Relaxed structures: Si7Ge4Sn3

One point defect at a time was put into Si7Ge4Sn3: Si vacancy (site 3 of 7); Sn-on-Si antisite (site 5 of 7); Sn vacancy (next to 3 Si and 1 Sn). The perfect cell has 42 atoms. Its lattice was held, and the atoms relaxed.

Si7Ge4Sn3 (Cm), relaxed in r2SCAN:
{"group": "Cm", "cell": {"a": 17.733, "b": 4.061, "c": 9.946, "beta": 112.26}, "sites": [["Ge", "2a", 0.0653, 0.5, 0.4591], ["Ge", "2a", 0.0809, 0.5, 0.2209], ["Ge", "2a", 0.4436, 0, 0.0307], ["Ge", "2a", 0.4974, 0.5, 0.5054], ["Si", "2a", 0.1304, 0, 0.936], ["Si", "2a", 0.1476, 0, 0.1842], ["Si", "2a", 0.2026, 0.5, 0.6316], ["Si", "2a", 0.2873, 0, 0.3439], ["Si", "2a", 0.3578, 0.5, 0.3312], ["Si", "2a", 0.4342, 0, 0.7836], ["Si", "2a", 0.4983, 0.5, 0.7521], ["Sn", "2a", 0.2047, 0.5, 0.8904], ["Sn", "2a", 0.2826, 0, 0.6019], ["Sn", "2a", 0.3674, 0.5, 0.079]]}

Si7Ge4Sn3 (Cm), relaxed in PBEsol:
{"group": "Cm", "cell": {"a": 17.678, "b": 4.055, "c": 9.92, "beta": 112.24}, "sites": [["Ge", "2a", 0.0649, 0.5, 0.4588], ["Ge", "2a", 0.0813, 0.5, 0.2213], ["Ge", "2a", 0.4439, 0, 0.0301], ["Ge", "2a", 0.4974, 0.5, 0.5057], ["Si", "2a", 0.1301, 0, 0.9364], ["Si", "2a", 0.1478, 0, 0.1848], ["Si", "2a", 0.2025, 0.5, 0.6318], ["Si", "2a", 0.2875, 0, 0.3436], ["Si", "2a", 0.3578, 0.5, 0.3315], ["Si", "2a", 0.434, 0, 0.7825], ["Si", "2a", 0.4981, 0.5, 0.752], ["Sn", "2a", 0.2046, 0.5, 0.891], ["Sn", "2a", 0.2824, 0, 0.6014], ["Sn", "2a", 0.3676, 0.5, 0.0793]]}

A neutral Si vacancy (site 3 of 7) in Si7Ge4Sn3 (Cm), 42-atom cell, relaxed in r2SCAN:
41
Lattice="3.7505 0 -9.2122 -8.8663 6.0921 0.0166 8.8663 6.0921 -0.0166" pbc="T T T"
Sn 8.37 4.061 -8.57
Si 10.006 6.07 -8.604
Si 1.14 8.145 -8.588
Si 1.15 4.061 -8.51
Sn -0.345 6.105 -8.154
Sn 8.521 8.11 -8.171
Si 4.054 2.076 -7.208
Si 4.054 6.047 -7.208
Si 4.076 10.154 -7.216
Si 2.812 8.128 -6.921
Si 2.812 12.179 -6.921
Si 2.789 4.061 -6.75
Si 7.567 4.061 -6.017
Si -1.281 6.101 -5.758
Si 7.586 8.114 -5.775
Sn -2.812 4.061 -5.469
Sn 6.047 6.072 -5.521
Sn -2.82 8.143 -5.504
Ge -6.943 6.113 -4.61
Ge 1.923 8.102 -4.627
Ge 1.865 4.061 -4.431
Ge 0.51 10.154 -4.338
Ge 0.497 2.025 -4.151
Ge 0.497 6.098 -4.151
Si -3.874 4.061 -3.069
Si 5.151 6.224 -3.079
Si -3.715 7.991 -3.063
Si -5.139 6.08 -2.961
Si 3.727 8.135 -2.977
Sn 3.796 4.061 -2.419
Ge -0.618 10.154 -2.053
Ge -0.548 2.108 -1.904
Ge -0.548 6.015 -1.904
Si -1.978 4.061 -1.616
Si 7.02 6.156 -1.621
Si -1.847 8.059 -1.604
Sn 2.564 7.922 -0.663
Sn -6.303 6.293 -0.647
Ge 1.124 10.154 -0.289
Ge 1.216 2.538 -0.215
Ge 1.216 5.585 -0.215

A neutral Si vacancy (site 3 of 7) in Si7Ge4Sn3 (Cm), 42-atom cell, relaxed in PBEsol:
41
Lattice="3.7382 0 -9.1889 -8.8389 6.0828 0.0159 8.8389 6.0828 -0.0159" pbc="T T T"
Si 9.964 6.035 -8.574
Si 1.125 8.159 -8.558
Si 1.16 4.055 -8.504
Sn 8.273 4.055 -8.525
Sn 8.496 8.094 -8.162
Sn -0.343 6.099 -8.146
Si 4.057 2.074 -7.218
Si 4.057 6.036 -7.218
Si 4.059 10.138 -7.192
Si 11.646 6.082 -6.926
Si 2.807 8.111 -6.91
Si 2.792 4.055 -6.756
Si 7.557 4.055 -5.973
Si -1.274 6.099 -5.751
Si 7.565 8.094 -5.767
Sn -2.809 4.055 -5.453
Sn 6.007 6.053 -5.488
Sn -2.832 8.14 -5.472
Ge -6.912 6.108 -4.606
Ge 1.927 8.085 -4.622
Ge 1.868 4.055 -4.449
Ge 0.523 10.138 -4.312
Ge 0.495 2.02 -4.144
Ge 0.495 6.091 -4.144
Si -3.86 4.055 -3.059
Si -5.122 6.072 -2.952
Si 5.113 6.199 -3.05
Si -3.726 7.994 -3.034
Si 3.716 8.121 -2.968
Sn 3.693 4.055 -2.366
Ge -0.622 10.138 -2.049
Ge -0.53 2.1 -1.889
Ge -0.53 6.011 -1.889
Si -1.959 4.055 -1.626
Si 6.993 6.14 -1.61
Si -1.846 8.053 -1.594
Sn 2.544 7.912 -0.665
Sn -6.295 6.282 -0.649
Ge 1.113 10.138 -0.284
Ge 1.28 2.581 -0.236
Ge 1.28 5.529 -0.236

A neutral Sn-on-Si antisite (site 5 of 7) in Si7Ge4Sn3 (Cm), 42-atom cell, relaxed in r2SCAN:
42
Lattice="3.7505 0 -9.2122 -8.8663 6.0921 0.0166 8.8663 6.0921 -0.0166" pbc="T T T"
Si 10.08 6.104 -8.671
Si 1.214 8.111 -8.654
Si 1.185 4.061 -8.624
Sn 8.612 4.061 -8.397
Sn -0.294 6.101 -8.197
Sn 8.572 8.114 -8.213
Si 4.064 2.012 -7.236
Si 4.063 6.111 -7.236
Si 4.104 10.154 -7.185
Si 2.838 4.061 -6.944
Si 2.826 8.137 -6.93
Si 2.826 12.17 -6.93
Sn 7.653 4.061 -5.846
Si -1.223 6.08 -5.811
Si 7.644 8.135 -5.828
Sn -2.742 4.061 -5.52
Sn 6.011 6.204 -5.537
Sn -2.855 8.011 -5.521
Ge 1.941 4.061 -4.683
Ge -6.887 6.111 -4.616
Ge 1.979 8.104 -4.632
Ge 0.569 2.033 -4.231
Ge 0.569 6.09 -4.231
Ge 0.701 10.154 -4.111
Si -3.798 4.061 -3.148
Si 3.755 4.061 -3.08
Si 5.055 6.097 -3.144
Si -3.811 8.118 -3.127
Si -5.087 6.096 -3.007
Si 3.779 8.118 -3.023
Ge -0.597 2.04 -2.045
Ge -0.597 6.082 -2.045
Ge -0.574 10.154 -1.994
Si -1.922 4.061 -1.69
Si 6.971 6.101 -1.73
Si -1.895 8.114 -1.713
Sn 2.61 4.061 -0.779
Sn -6.228 6.083 -0.701
Sn 2.638 8.132 -0.717
Ge 1.108 2.022 -0.286
Ge 1.108 6.101 -0.286
Ge 1.114 10.154 -0.231

A neutral Sn-on-Si antisite (site 5 of 7) in Si7Ge4Sn3 (Cm), 42-atom cell, relaxed in PBEsol:
42
Lattice="3.7382 0 -9.1889 -8.8389 6.0828 0.0159 8.8389 6.0828 -0.0159" pbc="T T T"
Si 10.057 6.095 -8.653
Si 1.184 4.055 -8.605
Si 1.218 8.098 -8.637
Sn 8.587 4.055 -8.389
Sn -0.291 6.094 -8.182
Sn 8.548 8.1 -8.198
Si 4.047 2.008 -7.209
Si 4.047 6.102 -7.209
Si 4.091 10.138 -7.151
Si 2.832 4.055 -6.928
Si 2.819 8.126 -6.91
Si 2.819 12.15 -6.91
Sn 7.637 4.055 -5.833
Si -1.218 6.074 -5.798
Si 7.621 8.119 -5.814
Sn -2.727 4.055 -5.502
Sn 5.992 6.193 -5.517
Sn -2.847 8 -5.501
Ge 1.934 4.055 -4.677
Ge -6.864 6.105 -4.607
Ge 1.974 8.089 -4.622
Ge 0.573 2.031 -4.219
Ge 0.573 6.079 -4.219
Ge 0.709 10.138 -4.093
Si -3.791 4.055 -3.139
Si 3.742 4.055 -3.075
Si 5.034 6.085 -3.128
Si -3.805 8.109 -3.112
Si -5.069 6.087 -3.002
Si 3.77 8.106 -3.017
Ge -0.602 2.039 -2.045
Ge -0.602 6.071 -2.045
Ge -0.577 10.138 -1.991
Si -1.92 4.055 -1.69
Si 6.95 6.091 -1.731
Si -1.889 8.102 -1.716
Sn 2.592 4.055 -0.782
Sn -6.213 6.071 -0.703
Sn 2.626 8.122 -0.719
Ge 1.096 2.016 -0.28
Ge 1.096 6.094 -0.28
Ge 1.103 10.138 -0.221

A neutral Sn vacancy (next to 3 Si and 1 Sn) in Si7Ge4Sn3 (Cm), 42-atom cell, relaxed in r2SCAN:
41
Lattice="3.7505 0 -9.2122 -8.8663 6.0921 0.0166 8.8663 6.0921 -0.0166" pbc="T T T"
Si 1.155 4.061 -8.556
Si 9.971 5.635 -8.649
Si 1.104 8.58 -8.632
Sn -0.237 6.293 -8.208
Sn 8.63 7.922 -8.224
Si 4.137 10.154 -7.275
Si 4.029 1.991 -7.235
Si 4.029 6.132 -7.235
Si 2.792 8.194 -6.993
Si 2.792 12.113 -6.993
Si 2.829 4.061 -6.855
Si 7.485 4.061 -6.369
Si -1.22 6.136 -5.825
Si 7.646 8.079 -5.841
Sn -2.714 4.061 -5.584
Sn 6.056 6.068 -5.573
Sn -2.811 8.147 -5.556
Ge 1.925 8.15 -4.706
Ge 1.925 12.157 -4.706
Ge 0.433 10.154 -4.554
Ge 1.959 4.061 -4.482
Ge 0.555 2.009 -4.205
Ge 0.555 6.114 -4.205
Si -3.78 4.061 -3.177
Si -5.108 6.081 -3.058
Si 5.078 6.085 -3.144
Si -3.789 8.13 -3.127
Si 3.759 8.134 -3.075
Si 3.81 4.061 -2.782
Ge -0.622 10.154 -2.221
Ge -0.556 2.051 -1.96
Ge -0.556 6.072 -1.96
Si 6.959 6.06 -1.666
Si -1.921 4.061 -1.642
Si -1.908 8.155 -1.65
Sn -6.197 6.108 -0.705
Sn 2.669 8.107 -0.721
Ge 1.108 10.154 -0.393
Ge 1.202 2.101 -0.226
Ge 1.202 6.022 -0.226
Sn 2.994 4.061 -0.135

A neutral Sn vacancy (next to 3 Si and 1 Sn) in Si7Ge4Sn3 (Cm), 42-atom cell, relaxed in PBEsol:
41
Lattice="3.7382 0 -9.1889 -8.8389 6.0828 0.0159 8.8389 6.0828 -0.0159" pbc="T T T"
Si 9.837 5.494 -8.571
Si 0.999 8.699 -8.555
Si 1.145 4.055 -8.541
Sn -0.216 6.304 -8.19
Sn 8.623 7.889 -8.206
Si 4.021 2 -7.215
Si 4.021 6.11 -7.215
Si 4.102 10.138 -7.232
Si 2.752 8.176 -6.984
Si 2.752 12.1 -6.984
Si 2.809 4.055 -6.848
Si 7.674 4.055 -6.456
Si -1.218 6.142 -5.818
Si 7.621 8.051 -5.834
Sn -2.715 4.055 -5.564
Sn 6.086 5.984 -5.585
Sn -2.753 8.209 -5.569
Ge 1.921 8.142 -4.684
Ge 1.921 12.134 -4.684
Ge 1.928 4.055 -4.499
Ge 0.421 10.138 -4.49
Ge 0.535 1.997 -4.182
Ge 0.535 6.113 -4.182
Si -3.776 4.055 -3.164
Si 5.073 6.053 -3.159
Si -5.083 6.088 -3.062
Si -3.766 8.141 -3.143
Si 3.756 8.105 -3.078
Si 3.772 4.055 -2.842
Ge -0.633 10.138 -2.172
Ge -0.585 2.026 -1.937
Ge -0.585 6.084 -1.937
Si -1.927 4.055 -1.642
Si 6.892 6.029 -1.608
Si -1.947 8.165 -1.592
Sn -6.168 6.124 -0.705
Sn 2.671 8.07 -0.721
Ge 1.095 10.138 -0.364
Ge 1.202 2.164 -0.239
Sn 3.153 4.055 -0.188
Ge 1.202 5.946 -0.239
